Crystal record: NdVGe3 (P63/mmc)

The starting structure is Materials Project mp-977446.

Method
VASP relaxed the atoms and the lattice in PBE, with PBE PAW potentials (V_pv, Ge_d, Nd_3), a 520 eV cutoff, Gaussian smearing of 0.1 eV and 5×5×5 k-points along the computed cell's own vectors. The spins are collinear and spin–orbit coupling is left out, so no moment has an orbital part. An atom's moment is the part within a sphere round it, so the atoms' moments needn't add up to the cell's.

Computing times, on virtual CPUs of a shared Intel Xeon server
Method | k-points | Work | Runs | Total CPU time
PBE (VASP) | 5×5×5 | 1 cell of 10 atoms, relaxed | 6 | 8.2 h
A total includes any relaxation, mostly from another method's geometry, and further runs for band edges, spin states, other properties or references, whose cells and meshes can differ.

The 4f electrons of Nd are frozen in the core, as in Nd³⁺, so no computed moment includes theirs. By Hund's rules the free ion has 3.27 μB, from spin and orbit together, and a crystal's field can lower that. The PBE formation energy is against the pure elements, each relaxed by the same method, and has no fitted corrections. In a test on known compounds, such values lay typically 0.05 eV per atom from measured enthalpies, and over 0.18 in one case of ten. It doesn't show whether the crystal is stable against other compounds.

Results
Net spin moment of the 10-atom cell, without the 4f electrons of Nd: PBE gives 0.00 μB
Formation energy: PBE gives −0.502 eV/atom
Volume: PBE gives 19.14 Å³ per atom

In PBE the state given has no atom with a moment of 0.1 μB or more, and no gap or one of under 0.1 eV. Its spins started with sizes of 2.5 μB on V. The crystal was first relaxed from a start with parallel spins, and two other patterns of signs were then tried at that geometry. Both ended with much the same moments as the first. An order that wasn't tried may lie lower. The relaxation kept the symmetry of the atoms and their starting spins. Any distortions of under 0.02 Å were then averaged out.

Structure
The crystal is hexagonal (P63/mmc). Its 10-atom cell in JSON:
{"lattice_angstrom": [[6.2698, 0.0, 0.0], [-3.1349, 5.4298, 0.0], [0.0, 0.0, 5.6234]], "species": ["V", "V", "Ge", "Ge", "Ge", "Ge", "Ge", "Ge", "Nd", "Nd"], "fractional": [[0.0, 0.0, 0.0], [0.0, 0.0, 0.5], [0.1948, 0.3895, 0.25], [0.1948, 0.8052, 0.25], [0.6105, 0.8052, 0.25], [0.3895, 0.1948, 0.75], [0.8052, 0.1948, 0.75], [0.8052, 0.6105, 0.75], [0.6667, 0.3333, 0.25], [0.3333, 0.6667, 0.75]]}

Spin moments in μB, without the 4f electrons of Nd, in the same order of atoms:
PBE: 0.00 0.00 0.00 0.00 0.00 0.00 0.00 0.00 0.00 0.00

Experiment
The measured lattice constant a is 6.2145 Å (Bie, 2009; one of 2 reports), while PBE gives 6.270 Å. The measured lattice constant c is 5.6403 Å (Bie, 2009; one of 2 reports), while PBE gives 5.623 Å.